Monoclinic Cu4Zn2Ge2SeS3Te4 from first principles

Cu4Zn2Ge2SeS3Te4 was derived from Cu2ZnSnSe2Te2 (Fmm2) by replacing 75% of the Se by S in an ordered pattern, then replacing Sn by Ge.

We optimised the atoms and lattice with plane-wave r2SCAN in VASP, keeping the symmetry. We then ran the hybrid HSE06 (VASP) on the result. For comparison we relaxed it with PBEsol (VASP).

Computing times, on virtual CPUs of a shared Intel Xeon server
Method | k-points | One run
r2SCAN (VASP) | 4×4×3 | not given
r2SCAN (GPAW) | 4×4×3 | 46 min on 8 CPUs
PBEsol (VASP) | 4×4×3 | not given
HSE06 (VASP) | 2×2×2 | not given
HSE03 (VASP) | 2×2×2 | not given
One run is the wall time to compute the 16-atom cell from scratch, at fixed geometry with those k-points, plus any analysis of its bands, orbitals and charges, which differs between methods.

Spin-orbit coupling is left out of the properties listed below, though the crystal holds Te. The formation energy's elemental references include the S8 molecule.

The crystal is monoclinic (Cm). Its primitive cell in POSCAR format:
Cu4Zn2Ge2SeS3Te4
1.0
0.0053 -4.0708 -5.6703
-0.0053 -4.0708 5.6703
-8.0011 0 0.0073
Cu Zn S Se Ge Te
4 2 3 1 2 4
Direct
0.262 0.2369 0.7501
0.7684 0.7597 0.2505
0.7631 0.738 0.7501
0.2403 0.2316 0.2505
0.7219 0.2781 0.5082
0.2213 0.7787 0.9993
0.1102 0.8898 0.2601
0.608 0.392 0.76
0.109 0.891 0.7379
0.6039 0.3961 0.2406
0.2286 0.7714 0.5001
0.7299 0.2701 0.9927
0.6198 0.8837 0.5026
0.1195 0.3825 0.9974
0.1163 0.3802 0.5026
0.6175 0.8805 0.9974

Method | Band gap (eV) | Formation energy (eV/atom) | Volume per atom (Å³)
r2SCAN | 0.00 | −0.332 | 23.09
HSE06 | 0.43 | n/a | n/a
PBEsol | 0.00 | −0.245 | 22.64

It has no band gap in r2SCAN.

At 0 K, the machine-learned potential PET-OMat-S finds no imaginary vibration at the zone centre.